Tetragonal GaAlNAs from first principles

This crystal was derived from GaAlNP (P-4m2; itself made from GaP by substitution) by replacing P by As.

How was it computed?
Structure relaxed by r2SCAN in our DFT code. Relaxed separately: the hybrid HSE06 (our DFT code) and PBEsol (our DFT code).

Computing times, on virtual CPUs of a shared AMD EPYC server
Method | k-points | One run
r2SCAN (our DFT code) | 10×10×4 | 74 s on 1 CPU
PBEsol (our DFT code) | 10×10×4 | 45 s on 1 CPU
LAK (VASP) | 10×10×4 | not given
HSE06 (our DFT code) | 8×8×3 | 82 s on 2 CPUs
One run is the wall time to compute the 8-atom cell from scratch, at fixed geometry with those k-points, plus any analysis of its bands, orbitals and charges, which differs between methods.

The hardness isn't simulated, but is estimated as 0.151 times the shear modulus, by Teter's empirical rule. In tests on known covalent crystals, that was typically within 20% of the measured hardness, and at times 50% off. It leaves out the hardening of real samples by alloying, dopants and other defects. HSE06 tends to make a metal's bands too wide and its moments too large, so a GGA is often nearer to measurement. The density of states is a broadened average over interpolated bands, and can be 20% or more from the value at the Fermi level itself.

What does the calculation predict?
Formation energy (eV/atom): r2SCAN gives −0.464, HSE06 gives −0.398, PBEsol gives −0.361
Volume per atom (Å³): r2SCAN gives 16.03, HSE06 gives 16.04, PBEsol gives 15.98
Bulk modulus (GPa): HSE06 gives 115, PBEsol gives 109
Vickers hardness estimate (GPa): HSE06 gives 9.5, PBEsol gives 7.6
Density of states at E_F (states/eV per atom): r2SCAN gives 0.10, HSE06 gives 0.07, PBEsol gives 0.16

It has no band gap in r2SCAN, and the states at the Fermi level are mainly As p. It has none in HSE06 either.

What is known of its stability?
At 0 K, r2SCAN finds no imaginary vibration at the zone centre.

Where are the atoms?
data_GaAlNAs
_symmetry_space_group_name_H-M 'P-4m2'
_symmetry_Int_Tables_number 115
_cell_length_a 3.57
_cell_length_b 3.57
_cell_length_c 10.064
_cell_angle_alpha 90
_cell_angle_beta 90
_cell_angle_gamma 90
loop_
_atom_site_label
_atom_site_fract_x
_atom_site_fract_y
_atom_site_fract_z
N1 0 0 0.2562
Al1 0.5 0 0.3457
As1 0.5 0.5 0.5
As2 0.5 0.5 0
Ga1 0 0.5 0.1533